Trigonal SrHgAsI from first principles

SrHgAsI was built from CaZnAsI (R-3m) by replacing Ca by Sr, then replacing Zn by Hg.

Our DFT code relaxed the cell in r2SCAN+D3(BJ), with our DFT code's soft PAW datasets, plane waves to 500 eV, Gaussian smearing of 0.02 eV. A copy was also relaxed with the hybrid HSE06+D3(BJ) (our DFT code), rVV10 (our DFT code) and the machine-learned potential PET-OMat-S+D3(BJ).

Computing times, on virtual CPUs of a shared AMD EPYC server
Method | k-points | One run
r2SCAN+D3(BJ) (our DFT code) | 6×6×6 | 80 s on 1 CPU
r2SCAN+D3(BJ) (VASP) | 6×6×6 | not given
rVV10 (our DFT code) | 6×6×6 | 56 s on 1 CPU
r2SCAN+rVV10 (VASP) | 6×6×6 | not given
HISS (our DFT code) | 4×4×4 | 2.7 min on 2 CPUs
HSE06+D3(BJ) (our DFT code) | 4×4×4 | 1.7 min on 2 CPUs
PET-OMat-S+D3(BJ) | n/a | under 1 s on 1 CPU
One run is the wall time to compute the 8-atom cell from scratch, at fixed geometry with those k-points, plus any analysis of its bands, orbitals and charges, which differs between methods. Semilocal runs correct the energies, forces and stresses of HSE06+D3(BJ) (our DFT code) for a coarse k-mesh, and a single run's time leaves them out.

Spin-orbit coupling is left out of the properties listed below, though the crystal holds Hg and I. The formation energy's elemental references include the I2 molecule. HSE06+D3(BJ) (our DFT code): In tests on layered crystals, this functional made a layer's own lattice about 1% too small, and put the layers about 3% too close. The HSE06+D3(BJ) k-mesh is coarse, which can put its gap about 0.1 eV off.

Trigonal, R-3m (No. 166, hexagonal axes), with a = 4.541 Å, c = 43.766 Å
Sr 6c (0, 0, 0.0837)
Hg 6c (0, 0, 0.3078)
As 6c (0, 0, 0.3748)
I 6c (0, 0, 0.2060)

At 0 K, r2SCAN+D3(BJ) finds no imaginary vibration at the zone centre, though PET-OMat-S+D3(BJ) finds a vibration that is very soft or unstable.

Band gap (eV): r2SCAN+D3(BJ) gives 0.00, HSE06+D3(BJ) gives 0.18, rVV10 gives 0.00
Formation energy (eV/atom): r2SCAN+D3(BJ) gives −1.143, HSE06+D3(BJ) gives −1.161, rVV10 gives −0.999, PET-OMat-S+D3(BJ) gives −0.996
Volume per atom (Å³): r2SCAN+D3(BJ) gives 32.56, HSE06+D3(BJ) gives 30.78, rVV10 gives 33.63, PET-OMat-S+D3(BJ) gives 32.31
Bulk modulus (GPa): rVV10 gives 26
Shear modulus (GPa): rVV10 gives 11
Highest TO phonon at Γ (cm⁻¹): r2SCAN+D3(BJ) gives 170, rVV10 gives 156, PET-OMat-S+D3(BJ) gives 165

It has no band gap in r2SCAN+D3(BJ).